Relaxed structures: In5GaN6

The amount of O in In5GaN6 was varied, by putting it in place of one N atom (site 6 of 6) in cells of 36, 24 and 12 atoms. In each cell the atoms and the lattice relaxed.

In5GaN6 (Cm), relaxed in TM (VASP):
{"group": "Cm", "cell": {"a": 12.828, "b": 3.485, "c": 8.275, "beta": 104.82}, "sites": [["Ga", "2a", 0.2193, 0.5, 0.9425], ["In", "2a", 0.0586, 0, 0.6167], ["In", "2a", 0.1142, 0, 0.2151], ["In", "2a", 0.2775, 0.5, 0.561], ["In", "2a", 0.3866, 0, 0.2732], ["In", "2a", 0.441, 0, 0.8926], ["N", "2a", 0.1027, 0.5, 0.0587], ["N", "2a", 0.1568, 0.5, 0.7013], ["N", "2a", 0.2625, 0, 0.4063], ["N", "2a", 0.303, 0, 0.006], ["N", "2a", 0.4301, 0.5, 0.7396], ["N", "2a", 0.4877, 0.5, 0.347]]}

In5GaN6 (Cm), relaxed in r2SCAN+D4 (our DFT code):
{"group": "Cm", "cell": {"a": 12.776, "b": 3.471, "c": 8.237, "beta": 104.78}, "sites": [["Ga", "2a", 0.2189, 0.5, 0.9429], ["In", "2a", 0.0587, 0, 0.6165], ["In", "2a", 0.1144, 0, 0.2155], ["In", "2a", 0.2776, 0.5, 0.5611], ["In", "2a", 0.3866, 0, 0.2731], ["In", "2a", 0.4413, 0, 0.892], ["N", "2a", 0.1025, 0.5, 0.0593], ["N", "2a", 0.1567, 0.5, 0.7012], ["N", "2a", 0.2625, 0, 0.4063], ["N", "2a", 0.3033, 0, 0.0059], ["N", "2a", 0.4301, 0.5, 0.7393], ["N", "2a", 0.4874, 0.5, 0.3467]]}

In5GaN6 (Cm), relaxed in HSE06 (our DFT code):
{"group": "Cm", "cell": {"a": 12.775, "b": 3.474, "c": 8.237, "beta": 104.74}, "sites": [["Ga", "2a", 0.2189, 0.5, 0.9429], ["In", "2a", 0.0586, 0, 0.6165], ["In", "2a", 0.1143, 0, 0.2158], ["In", "2a", 0.2777, 0.5, 0.5608], ["In", "2a", 0.3867, 0, 0.2735], ["In", "2a", 0.4414, 0, 0.8915], ["N", "2a", 0.1021, 0.5, 0.0599], ["N", "2a", 0.1564, 0.5, 0.7003], ["N", "2a", 0.2625, 0, 0.4063], ["N", "2a", 0.3041, 0, 0.0065], ["N", "2a", 0.43, 0.5, 0.7392], ["N", "2a", 0.4873, 0.5, 0.3468]]}

In5GaN6 (Cm), relaxed in optB88-vdW (SIESTA):
{"group": "Cm", "cell": {"a": 13.056, "b": 3.538, "c": 8.406, "beta": 104.97}, "sites": [["Ga", "2a", 0.2188, 0.5, 0.9428], ["In", "2a", 0.0584, 0, 0.6169], ["In", "2a", 0.1144, 0, 0.2156], ["In", "2a", 0.2774, 0.5, 0.5613], ["In", "2a", 0.3865, 0, 0.2734], ["In", "2a", 0.441, 0, 0.8922], ["N", "2a", 0.1025, 0.5, 0.0593], ["N", "2a", 0.1566, 0.5, 0.7006], ["N", "2a", 0.2628, 0, 0.4064], ["N", "2a", 0.3038, 0, 0.0059], ["N", "2a", 0.4301, 0.5, 0.7392], ["N", "2a", 0.4878, 0.5, 0.3464]]}

O substituting for N (site 6 of 6) in In5GaN6 (Cm), 5.56% O, relaxed in r2SCAN (our DFT code):
36
Lattice="-2.1183 0 7.9921 6.4269 -5.2424 0.0006 6.4269 5.2424 0.0006" pbc="T T T"
Ga 9.959 -1.849 0.481
Ga 3.493 0 0.457
Ga 9.959 1.849 0.481
In 6.95 -3.499 0.861
In 6.89 0 0.881
In 6.95 3.499 0.861
N 6.781 -1.748 2.076
N 0.347 0 2.079
N 6.781 1.748 2.076
N 3.775 -3.5 2.39
N 3.796 0 2.387
N 3.775 3.5 2.39
In 4.865 -1.75 3.075
In 11.296 0 3.065
In 4.865 1.75 3.075
In 8.354 -1.748 3.515
In 1.936 0 3.499
In 8.354 1.748 3.515
N 1.797 -1.744 4.736
N 1.797 1.744 4.736
N 8.214 0 4.758
N 5.212 -1.754 5.238
N -1.23 0 5.226
N 5.212 1.754 5.238
In 6.352 -3.506 5.801
In 6.33 0 5.767
In 6.352 3.506 5.801
In 3.296 -1.749 6.258
In 9.723 0 6.273
In 3.296 1.749 6.258
N 3.099 -3.494 7.517
N 3.108 0 7.502
N 3.099 3.494 7.517
N 0.417 -1.739 7.945
N 0.417 1.739 7.945
O 6.845 0 7.953

O substituting for N (site 6 of 6) in In5GaN6 (Cm), 5.56% O, relaxed in PBEsol (our DFT code):
36
Lattice="-2.1187 0 7.975 6.4152 -5.2294 -0.0029 6.4152 5.2294 -0.0029" pbc="T T T"
Ga 9.937 -1.841 0.473
Ga 3.482 0 0.453
Ga 9.937 1.841 0.473
In 6.937 -3.491 0.854
In 6.876 0 0.874
In 6.937 3.491 0.854
N 6.767 -1.744 2.068
N 0.345 0 2.075
N 6.767 1.744 2.068
N 3.767 -3.492 2.387
N 3.787 0 2.383
N 3.767 3.492 2.387
In 4.856 -1.746 3.065
In 11.276 0 3.054
In 4.856 1.746 3.065
In 8.338 -1.744 3.504
In 1.932 0 3.491
In 8.338 1.744 3.504
N 1.79 -1.74 4.726
N 8.196 0 4.743
N 1.79 1.74 4.726
N 5.199 -1.751 5.222
N -1.231 0 5.215
N 5.199 1.751 5.222
In 6.315 0 5.747
In 6.338 -3.497 5.784
In 6.338 3.497 5.784
In 3.29 -1.745 6.241
In 3.29 1.745 6.241
In 9.705 0 6.252
N 3.092 -3.486 7.497
N 3.097 0 7.481
N 3.092 3.486 7.497
N 0.408 -1.734 7.926
O 6.829 0 7.933
N 0.408 1.734 7.926

O substituting for N (site 6 of 6) in In5GaN6 (Cm), 5.56% O, relaxed in r2SCAN+D4 (our DFT code):
36
Lattice="-2.1117 0 7.9701 6.4084 -5.2269 0.0009 6.4084 5.2269 0.0009" pbc="T T T"
Ga 9.928 -1.842 0.48
Ga 3.481 0 0.456
Ga 9.928 1.842 0.48
In 6.93 -3.489 0.857
In 6.871 0 0.878
In 6.93 3.489 0.857
N 6.761 -1.742 2.07
N 0.346 0 2.073
N 6.761 1.742 2.07
N 3.764 -3.49 2.384
N 3.785 0 2.38
N 3.764 3.49 2.384
In 4.851 -1.745 3.067
In 11.264 0 3.058
In 4.851 1.745 3.067
In 8.33 -1.742 3.506
In 1.931 0 3.489
In 8.33 1.742 3.506
N 1.793 -1.739 4.723
N 8.191 0 4.746
N 1.793 1.739 4.723
N 5.197 -1.749 5.224
N -1.226 0 5.212
N 5.197 1.749 5.224
In 6.335 -3.495 5.786
In 6.312 0 5.753
In 6.335 3.495 5.786
In 3.287 -1.744 6.242
In 3.287 1.744 6.242
In 9.696 0 6.256
N 3.091 -3.484 7.497
N 3.099 0 7.481
N 3.091 3.484 7.497
N 0.417 -1.734 7.923
O 6.829 0 7.934
N 0.417 1.734 7.923

O substituting for N (site 6 of 6) in In5GaN6 (Cm), 5.56% O, relaxed in HSE06 (our DFT code):
36
Lattice="-2.112 0 7.9735 6.4101 -5.2322 0.0012 6.4101 5.2322 0.0012" pbc="T T T"
Ga 9.931 -1.846 0.481
Ga 3.48 0 0.457
Ga 9.931 1.846 0.481
In 6.928 -3.492 0.862
In 6.867 0 0.883
In 6.928 3.492 0.862
N 6.764 -1.744 2.073
N 0.348 0 2.074
N 6.764 1.744 2.073
N 3.768 -3.493 2.39
N 3.787 0 2.389
N 3.768 3.493 2.39
In 4.852 -1.746 3.069
In 11.268 0 3.059
In 4.852 1.746 3.069
In 8.332 -1.744 3.51
In 1.93 0 3.495
In 8.332 1.744 3.51
N 1.794 -1.742 4.726
N 8.194 0 4.748
N 1.794 1.742 4.726
N 5.201 -1.75 5.224
N -1.222 0 5.213
N 5.201 1.75 5.224
In 6.313 0 5.749
In 6.336 -3.498 5.787
In 6.336 3.498 5.787
In 3.29 -1.746 6.244
In 3.29 1.746 6.244
In 9.701 0 6.257
N 3.097 -3.488 7.496
N 3.104 0 7.482
N 3.097 3.488 7.496
N 0.409 -1.736 7.923
O 6.821 0 7.932
N 0.409 1.736 7.923

O substituting for N (site 6 of 6) in In5GaN6 (Cm), 5.56% O, relaxed in optB88-vdW (SIESTA):
36
Lattice="-2.1673 0 8.1266 6.5476 -5.3344 -0.0068 6.5476 5.3344 -0.0068" pbc="T T T"
Ga 10.146 -1.884 0.478
Ga 3.56 0 0.462
Ga 10.146 1.884 0.478
In 7.084 -3.561 0.867
In 7.022 0 0.889
In 7.084 3.561 0.867
N 6.907 -1.78 2.103
N 0.351 0 2.114
N 6.907 1.78 2.103
N 3.845 -3.561 2.432
N 3.865 0 2.428
N 3.845 3.561 2.432
In 4.957 -1.78 3.117
In 11.508 0 3.1
In 4.957 1.78 3.117
In 8.511 -1.78 3.563
In 1.973 0 3.554
In 8.511 1.78 3.563
N 1.821 -1.774 4.811
N 8.362 0 4.825
N 1.821 1.774 4.811
N 5.299 -1.787 5.32
N -1.267 0 5.318
N 5.299 1.787 5.32
In 6.44 0 5.846
In 6.464 -3.569 5.887
In 6.464 3.569 5.887
In 3.349 -1.78 6.357
In 9.893 0 6.369
In 3.349 1.78 6.357
N 3.152 -3.553 7.638
N 3.159 0 7.621
N 3.152 3.553 7.638
N 0.411 -1.766 8.075
O 6.957 0 8.072
N 0.411 1.766 8.075

O substituting for N (site 6 of 6) in In5GaN6 (Cm), 8.33% O, relaxed in r2SCAN (our DFT code):
24
Lattice="-6.44 -1.7497 -0.0002 0.0003 -6.9996 0.0004 -2.1228 -3.5002 7.9921" pbc="T T T"
Ga -2.91 -5.167 0.477
Ga -2.9 -1.836 0.481
In -5.969 -6.999 0.873
In -5.922 -3.5 0.854
N -6.083 -8.749 2.07
N -6.089 -5.25 2.073
N -2.649 -5.251 2.388
N -2.651 -1.749 2.393
In -1.562 -6.999 3.061
In -1.561 -3.5 3.084
In -4.508 -8.75 3.51
In -4.506 -5.25 3.507
N -4.638 -6.999 4.734
N -4.652 -3.502 4.751
N -7.656 -8.744 5.229
N -7.666 -5.252 5.248
In -6.536 -10.498 5.768
In -6.509 -6.999 5.799
In -3.13 -6.996 6.249
In -3.143 -3.506 6.269
N -3.344 -8.748 7.502
N -3.336 -5.254 7.515
N -6.025 -6.998 7.948
O -6.006 -10.499 7.961

O substituting for N (site 6 of 6) in In5GaN6 (Cm), 8.33% O, relaxed in PBEsol (our DFT code):
24
Lattice="-6.4281 -1.7458 0.0031 0.0001 -6.9835 0.0004 -2.123 -3.4922 7.9739" pbc="T T T"
Ga -2.908 -5.157 0.475
Ga -2.898 -1.829 0.48
In -5.959 -6.983 0.873
In -5.91 -3.492 0.854
N -6.073 -8.729 2.069
N -6.079 -5.238 2.072
N -2.646 -5.239 2.388
N -2.647 -1.744 2.393
In -1.559 -6.983 3.055
In -1.558 -3.492 3.076
In -4.5 -8.73 3.506
In -4.498 -5.238 3.502
N -4.633 -6.983 4.726
N -4.647 -3.494 4.742
N -7.645 -8.723 5.22
N -7.655 -5.242 5.238
In -6.529 -10.474 5.755
In -6.5 -6.983 5.788
In -3.124 -6.98 6.235
In -3.138 -3.498 6.253
N -3.341 -8.728 7.484
N -3.332 -5.242 7.497
O -6.001 -10.476 7.947
N -6.022 -6.982 7.93

O substituting for N (site 6 of 6) in In5GaN6 (Cm), 8.33% O, relaxed in r2SCAN+D4 (our DFT code):
24
Lattice="-6.4217 -1.7446 -0.0006 0.0001 -6.9788 0.0003 -2.1163 -3.4898 7.9698" pbc="T T T"
Ga -2.903 -5.153 0.475
Ga -2.893 -1.828 0.479
In -5.905 -3.489 0.85
In -5.951 -6.979 0.868
N -6.066 -8.723 2.063
N -6.072 -5.235 2.066
N -2.642 -5.236 2.381
N -2.643 -1.743 2.386
In -1.557 -6.979 3.053
In -1.556 -3.49 3.075
In -4.495 -8.724 3.5
In -4.493 -5.234 3.497
N -4.624 -6.978 4.721
N -4.639 -3.491 4.738
N -7.634 -8.718 5.215
N -7.644 -5.237 5.233
In -6.517 -10.467 5.753
In -6.49 -6.978 5.783
In -3.12 -6.975 6.232
In -3.134 -3.495 6.251
N -3.335 -8.722 7.481
N -3.327 -5.238 7.494
O -5.986 -10.468 7.941
N -6.008 -6.977 7.925

O substituting for N (site 6 of 6) in In5GaN6 (Cm), 8.33% O, relaxed in HSE06 (our DFT code):
24
Lattice="-6.4213 -1.7451 -0.0007 0.0013 -6.9851 -0.0002 -2.1158 -3.492 7.9767" pbc="T T T"
Ga -2.903 -5.155 0.474
Ga -2.891 -1.83 0.48
In -5.956 -6.981 0.874
In -5.907 -3.491 0.859
N -6.063 -8.727 2.067
N -6.07 -5.238 2.075
N -2.641 -5.238 2.385
N -2.642 -1.746 2.392
In -1.557 -6.984 3.051
In -1.557 -3.492 3.08
In -4.494 -8.729 3.507
In -4.493 -5.237 3.504
N -4.62 -6.981 4.727
N -4.634 -3.493 4.743
N -7.633 -8.724 5.211
N -7.642 -5.243 5.236
In -6.518 -10.474 5.747
In -6.489 -6.986 5.785
In -3.116 -6.982 6.238
In -3.132 -3.497 6.257
N -3.329 -8.73 7.484
N -3.318 -5.241 7.497
O -5.993 -10.485 7.938
N -6.015 -6.981 7.928

O substituting for N (site 6 of 6) in In5GaN6 (Cm), 8.33% O, relaxed in optB88-vdW (SIESTA):
24
Lattice="-6.5617 -1.7816 0.0071 0.0004 -7.1277 0.0006 -2.1718 -3.5644 8.1263" pbc="T T T"
Ga -2.964 -5.26 0.488
Ga -2.954 -1.872 0.494
In -6.079 -7.127 0.899
In -6.029 -3.565 0.875
N -6.198 -8.911 2.112
N -6.205 -5.344 2.117
N -2.7 -5.347 2.436
N -2.702 -1.781 2.443
In -1.592 -7.128 3.107
In -1.591 -3.565 3.135
In -4.592 -8.91 3.574
In -4.589 -5.347 3.57
N -4.733 -7.127 4.816
N -4.748 -3.566 4.833
N -7.81 -8.901 5.324
N -7.825 -5.35 5.349
In -6.671 -10.69 5.861
In -6.638 -7.125 5.898
In -3.196 -7.123 6.355
In -3.217 -3.571 6.381
N -3.41 -8.906 7.629
N -3.405 -5.352 7.643
O -6.139 -10.689 8.092
N -6.153 -7.127 8.083

O substituting for N (site 6 of 6) in In5GaN6 (Cm), 16.7% O, relaxed in r2SCAN (our DFT code):
12
Lattice="0 -3.504 0 -6.4788 1.752 -0.0139 2.1187 0 -7.9949" pbc="T T T"
Ga -0.779 -1.752 -7.505
In -3.877 0 -7.165
N -4 -1.752 -5.944
N -0.55 -1.752 -5.604
In 0.554 0 -4.925
In -2.423 -1.752 -4.493
N -2.553 0 -3.252
N -5.581 -1.752 -2.776
In -4.442 0 -2.221
In -1.022 0 -1.749
N -1.245 -1.752 -0.498
O -3.861 0 -0.008

O substituting for N (site 6 of 6) in In5GaN6 (Cm), 16.7% O, relaxed in PBEsol (our DFT code):
12
Lattice="0 -3.4993 0 -6.4626 1.7497 -0.0085 2.12 0 -7.975" pbc="T T T"
Ga -0.775 -1.75 -7.488
In -3.862 0 -7.138
N -3.985 -1.75 -5.921
N -0.542 -1.75 -5.583
In 0.557 0 -4.912
In -2.409 -1.75 -4.477
N -2.543 0 -3.242
N -5.564 -1.75 -2.764
In -4.43 0 -2.215
In -1.015 0 -1.744
N -1.236 -1.75 -0.497
O -3.863 0 -0.009

O substituting for N (site 6 of 6) in In5GaN6 (Cm), 16.7% O, relaxed in TM (VASP):
12
Lattice="0 -3.5132 0 -6.4802 1.7566 -0.0164 2.1161 0 -7.9932" pbc="T T T"
O -1.748 0 -8.001
Ga -0.783 -1.757 -7.502
In -3.879 0 -7.172
N -4.005 -1.757 -5.949
N -0.555 -1.757 -5.599
In 0.55 0 -4.924
In -2.43 -1.757 -4.491
N -2.554 0 -3.253
N -5.578 -1.757 -2.779
In -4.443 0 -2.217
In -1.017 0 -1.751
N -1.246 -1.757 -0.502

O substituting for N (site 6 of 6) in In5GaN6 (Cm), 16.7% O, relaxed in r2SCAN+D4 (our DFT code):
12
Lattice="0 -3.4933 0 -6.4606 1.7467 -0.015 2.1114 0 -7.9718" pbc="T T T"
O -1.737 0 -7.979
Ga -0.779 -1.747 -7.484
In -3.867 0 -7.149
N -3.99 -1.747 -5.929
N -0.55 -1.747 -5.587
In 0.552 0 -4.911
In -2.417 -1.747 -4.481
N -2.547 0 -3.243
N -5.565 -1.747 -2.77
In -4.43 0 -2.213
In -1.019 0 -1.745
N -1.243 -1.747 -0.497

O substituting for N (site 6 of 6) in In5GaN6 (Cm), 16.7% O, relaxed in optB88-vdW (SIESTA):
12
Lattice="0 -3.5798 0 -6.6003 1.7899 -0.0019 2.1735 0 -8.1315" pbc="T T T"
Ga -0.782 -1.79 -7.632
In -3.935 0 -7.261
N -4.06 -1.79 -6.029
N -0.542 -1.79 -5.69
In 0.576 0 -5.008
In -2.446 -1.79 -4.563
N -2.592 0 -3.308
N -5.686 -1.79 -2.799
In -4.522 0 -2.268
In -1.044 0 -1.771
N -1.257 -1.79 -0.503
O -3.96 0 -0.019
